Relaxed structures: MnVS4

In MnVS4, every Mn atom was replaced by Cr or Co. Each began in the structure of MnVS4, and the atoms and the lattice relaxed within its symmetry.

MnVS4 (Cmmm), spin-polarized, unstable to distortion according to a learned potential, relaxed in PBE (SIESTA) (doubtful):
{"group": "Cmmm", "cell": {"a": 7.925, "b": 7.965, "c": 3.323}, "sites": [["Mn", "2a", 0, 0, 0], ["S", "4h", 0.1981, 0, 0.5], ["S", "4i", 0, 0.2961, 0], ["V", "2c", 0, 0.5, 0.5]]}

CoVS4 (Cmmm), unstable to distortion according to a learned potential, relaxed in PBE (SIESTA):
{"group": "Cmmm", "cell": {"a": 7.625, "b": 7.771, "c": 3.379}, "sites": [["Co", "2a", 0, 0, 0], ["S", "4h", 0.1924, 0, 0.5], ["S", "4i", 0, 0.2949, 0], ["V", "2c", 0, 0.5, 0.5]]}
